Pb2ZrMnO6 (P4mm)

The starting structure is that of Pb2ZrTiO6 (P4mm), with Ti replaced by Mn.

Method
VASP relaxed the atoms and the lattice in PBE+U, with PBE PAW potentials (O, Mn_pv, Zr_sv, Pb_d), a 520 eV cutoff, Gaussian smearing of 0.05 eV, U = 3.9 eV on Mn d and 4×4×5 k-points along the computed cell's own vectors. r2SCAN was run once at that geometry, with no U, from the same starting spins. The spins are collinear and spin–orbit coupling is left out, so no moment has an orbital part. An atom's moment is the part within a sphere round it, so the atoms' moments needn't add up to the cell's. In a test, such moments on V to Ni lay typically 0.2 to 0.4 μB from measured ordered moments. In a test, a search of spin orders like the one below ended with antiparallel spins for three in four known antiferromagnets, and with parallel ones for seven in eight ferromagnets.

Computing times, on virtual CPUs of a shared server
Method | k-points | Work | Runs | Total CPU time
PBE+U (VASP) | 4×4×5 | 1 cell of 10 atoms, relaxed | 11 | 1.7 h
r2SCAN (VASP) | 4×4×5 | 1 cell of 10 atoms, fixed geometry | 1 | 5.6 min
A total includes any relaxation, mostly from another method's geometry, and further runs for band edges, spin states, other properties or references, whose cells and meshes can differ.

A machine-learned potential finds that the relaxed structure, once disturbed, distorts and gains about 6 meV per atom or more. In a metal, r2SCAN tends to overstate moments. The PBE+U formation energy is against the pure elements, each relaxed by the same method but with no U on Mn. It includes the fitted corrections of Wang et al. (2021) that the Materials Project uses: −0.687 eV for each O and −1.668 eV for each Mn. In a test on known compounds, such values lay typically 0.05 eV per atom from measured enthalpies, and over 0.18 in one case of ten. It doesn't show whether the crystal is stable against other compounds.

Structure
The crystal is tetragonal (P4mm). Its 10-atom cell in extended XYZ format, in Å:
10
Lattice="5.6402 0 0 0 5.6402 0 0 0 4.2636" pbc="T T T"
O 4.291 1.349 2.641
O 1.349 1.349 2.641
O 4.291 4.291 2.641
O 1.349 4.291 2.641
O 0 0 0.583
O 2.82 2.82 0.36
Mn 0 0 2.403
Zr 2.82 2.82 2.374
Pb 2.82 0 0.042
Pb 0 2.82 0.042

Spin moments in μB, in the same order of atoms:
PBE+U: −0.03 −0.03 −0.03 −0.03 −0.08 −0.01 3.10 0.00 0.01 0.01
r2SCAN: 0.00 0.00 0.00 0.00 0.04 0.00 2.80 0.01 0.01 0.01

Results
Property | Method and value
Net spin moment of the 10-atom cell | PBE+U gives 3.00 μB, r2SCAN gives 3.00 μB
Formation energy | PBE+U gives −2.256 eV/atom
Volume | PBE+U gives 13.56 Å³ per atom

In PBE+U the state given has parallel spins, and no gap or one of under 0.1 eV. Its spins started with sizes of 5 μB on Mn. The crystal was first relaxed from a start with parallel spins, and two other patterns of signs were then tried at that geometry. The first state is the one given. The nearest other had antiparallel spins that cancel, and lay 1 meV per atom of Mn above it. So small a difference leaves the true order open. The relaxation kept the symmetry of the atoms and their starting spins. Any distortions of under 0.02 Å were then averaged out.